Relaxed structures: Al2Si2O7

Films of Al2Si2O7 with (001) faces were cut to different thicknesses. Each has the bulk's composition, and bare surfaces. Indices refer to the conventional cell of the ordered crystal (C2/c). The in-plane lattice was held at the bulk's, and all atoms relaxed.

Al2Si2O7 (C2/c), relaxed in r2SCAN (VASP):
{"group": "C2/c", "cell": {"a": 6.906, "b": 7.654, "c": 9.401, "beta": 111.46}, "sites": [["Al", "8f", 0.1755, 0.4256, 0.4784], ["O", "4e", 0, 0.1821, 0.75], ["O", "8f", 0.1076, 0.4102, 0.1054], ["O", "8f", 0.2141, 0.079, 0.1058], ["O", "8f", 0.219, 0.2316, 0.3661], ["Si", "8f", 0.2389, 0.2467, 0.7953]]}

The (001) surface of Al2Si2O7 (C2/c), 4.4 Å film, relaxed in r2SCAN (VASP):
11
Lattice="5.1547 -0.0016 0 -0.5264 5.1277 0 0 0 17.0021" pbc="T T F"
O 3.831 2.865 6.772
Al -0.289 4.168 7.018
O 4.636 0.506 7.137
O 1.202 4.035 7.787
Si 3.902 1.703 7.902
O 2.461 1.254 8.501
Si 1.635 4.902 9.1
O 4.721 2.221 9.215
O 2.9 4.294 9.866
Al 4.436 3.691 9.984
O 0.471 4.854 10.23

The (001) surface of Al2Si2O7 (C2/c), 8.8 Å film, relaxed in r2SCAN (VASP):
22
Lattice="5.1547 -0.0016 0 -0.5264 5.1277 0 0 0 21.387" pbc="T T F"
O 4.813 0.903 7.12
O 3.681 3.169 7.224
Al -0.386 4.438 7.166
O 1.218 4.06 7.502
Si 3.972 1.859 8.097
O 2.653 1.101 8.633
Si 1.632 4.71 8.918
O 4.778 2.284 9.506
O 0.175 4.933 9.716
O 2.623 3.86 9.818
Al 4.192 3.775 10.56
Al 0.418 1.331 10.827
O 1.987 1.246 11.569
O 4.435 0.173 11.672
O -0.168 2.822 11.881
Si 2.978 0.395 12.469
O 1.957 4.005 12.754
Si 0.638 3.247 13.29
O 3.392 1.046 13.885
Al 4.996 0.668 14.221
O 0.929 1.937 14.163
O -0.203 4.203 14.267

The (001) surface of Al2Si2O7 (C2/c), 13.2 Å film, relaxed in r2SCAN (VASP):
33
Lattice="5.1547 -0.0016 0 -0.5264 5.1277 0 0 0 25.772" pbc="T T F"
O 4.859 0.879 7.113
O 3.716 3.139 7.236
Al -0.354 4.41 7.152
O 1.247 4.036 7.5
Si 4.024 1.828 8.106
O 2.718 1.055 8.648
Si 1.665 4.674 8.921
O 4.835 2.262 9.506
O 0.221 4.918 9.732
O 2.637 3.794 9.815
Al 4.215 3.757 10.533
Al 0.455 1.308 10.861
O 4.424 0.149 11.629
O 2.023 1.255 11.62
O -0.166 2.81 11.868
Si 3.042 0.395 12.486
O 1.908 4.069 12.886
Si 0.525 3.318 13.286
O 3.477 1.134 13.904
O 0.91 1.967 14.143
O -0.435 4.243 14.152
Al 5.034 0.669 14.911
Al 2.454 1.806 15.239
O 1.419 0.534 16.04
O 2.257 3.373 15.957
O 4.005 1.342 16.266
Si 1.282 4.25 16.851
O -0.165 3.573 17.124
Si 4.354 2.193 17.666
O 1.874 4.731 18.272
O 3.018 2.366 18.536
Al 1.866 1.158 18.62
O 0.228 1.461 18.659
